Relaxed structures: K3AuO

In K3AuO, every K atom was replaced by Rb or Cs. Each began in the structure of K3AuO, and the atoms and the lattice relaxed within its symmetry.

Rb3AuO (Pm-3m), relaxed in PBEsol (VASP):
{"group": "Pm-3m", "cell": {"a": 5.477}, "sites": [["Au", "1a", 0, 0, 0], ["O", "1b", 0.5, 0.5, 0.5], ["Rb", "3c", 0, 0.5, 0.5]]}

Rb3AuO (Pm-3m), relaxed in LDA (GPAW):
{"group": "Pm-3m", "cell": {"a": 5.337}, "sites": [["Au", "1a", 0, 0, 0], ["O", "1b", 0.5, 0.5, 0.5], ["Rb", "3c", 0, 0.5, 0.5]]}

Rb3AuO (Pm-3m), held on the lattice of K3AuO, relaxed in r2SCAN (VASP):
{"group": "Pm-3m", "cell": {"a": 5.229}, "sites": [["Au", "1a", 0, 0, 0], ["O", "1b", 0.5, 0.5, 0.5], ["Rb", "3c", 0, 0.5, 0.5]]}

Rb3AuO (Pm-3m), held on the lattice of K3AuO, relaxed in PBEsol (VASP):
{"group": "Pm-3m", "cell": {"a": 5.205}, "sites": [["Au", "1a", 0, 0, 0], ["O", "1b", 0.5, 0.5, 0.5], ["Rb", "3c", 0, 0.5, 0.5]]}

Rb3AuO (Pm-3m), held on the lattice of K3AuO, relaxed in LDA (GPAW):
{"group": "Pm-3m", "cell": {"a": 5.067}, "sites": [["Au", "1a", 0, 0, 0], ["O", "1b", 0.5, 0.5, 0.5], ["Rb", "3c", 0, 0.5, 0.5]]}
